Relaxed structures: TaGa3

The outermost plane of Ga on both faces of a (100) film of TaGa3 was replaced by Al, Pd or Cd. The film has 20 atoms in its cell. They relaxed, at the in-plane lattice that an earlier step gave it.

A (100) film of TaGa3, about 10 Å thick, relaxed in PBEsol (GPAW):
20
Lattice="8.6576 0 0 0 3.792 0 0 0 20.584" pbc="T T F"
Ga 2.273 0 6.426
Ga 6.385 0 6.426
Ga 0 1.896 6.363
Ta 4.329 1.896 6.692
Ga 2.109 1.896 8.323
Ga 6.548 1.896 8.323
Ta 0 0 8.394
Ga 4.329 0 8.454
Ga 2.168 0 10.292
Ga 6.49 0 10.292
Ga 0 1.896 10.292
Ta 4.329 1.896 10.292
Ga 4.329 0 12.13
Ta 0 0 12.19
Ga 2.109 1.896 12.261
Ga 6.548 1.896 12.261
Ta 4.329 1.896 13.892
Ga 2.273 0 14.158
Ga 6.385 0 14.158
Ga 0 1.896 14.221

A (100) film of TaGa3, about 10 Å thick, with Al for the outermost Ga, relaxed in PBEsol (GPAW):
20
Lattice="8.6576 0 0 0 3.792 0 0 0 20.8598" pbc="T T F"
Al 0 1.896 6.548
Al 2.219 0 6.564
Al 6.438 0 6.564
Ta 4.329 1.896 6.8
Ta 0 0 8.539
Ga 2.123 1.896 8.464
Ga 6.535 1.896 8.464
Ga 4.329 0 8.563
Ga 2.18 0 10.43
Ga 6.477 0 10.43
Ga 0 1.896 10.43
Ta 4.329 1.896 10.43
Ta 0 0 12.321
Ga 4.329 0 12.297
Ga 2.123 1.896 12.396
Ga 6.535 1.896 12.396
Ta 4.329 1.896 14.06
Al 2.219 0 14.296
Al 6.438 0 14.296
Al 0 1.896 14.312

A (100) film of TaGa3, about 10 Å thick, with Pd for the outermost Ga, relaxed in PBEsol (GPAW):
20
Lattice="8.6576 0 0 0 3.792 0 0 0 20.8598" pbc="T T F"
Pd 2.31 0 6.709
Pd 6.347 0 6.709
Pd 0 1.896 6.654
Ta 4.329 1.896 6.755
Ta 0 0 8.514
Ga 4.329 0 8.539
Ga 2.092 1.896 8.464
Ga 6.566 1.896 8.464
Ga 2.136 0 10.43
Ga 6.522 0 10.43
Ga 0 1.896 10.43
Ta 4.329 1.896 10.43
Ta 0 0 12.346
Ga 4.329 0 12.321
Ga 2.092 1.896 12.396
Ga 6.566 1.896 12.396
Ta 4.329 1.896 14.104
Pd 2.31 0 14.15
Pd 6.347 0 14.15
Pd 0 1.896 14.205

A (100) film of TaGa3, about 10 Å thick, with Cd for the outermost Ga, relaxed in PBEsol (GPAW):
20
Lattice="8.6576 0 0 0 3.792 0 0 0 20.8598" pbc="T T F"
Cd 2.233 0 6.121
Cd 6.425 0 6.121
Cd 0 1.896 6.311
Ta 4.329 1.896 6.794
Ga 4.329 0 8.548
Ga 2.103 1.896 8.482
Ga 6.555 1.896 8.482
Ta 0 0 8.65
Ga 2.185 0 10.43
Ga 6.473 0 10.43
Ga 0 1.896 10.43
Ta 4.329 1.896 10.43
Ta 0 0 12.21
Ga 4.329 0 12.312
Ga 2.103 1.896 12.377
Ga 6.555 1.896 12.377
Ta 4.329 1.896 14.065
Cd 0 1.896 14.548
Cd 2.233 0 14.739
Cd 6.425 0 14.739
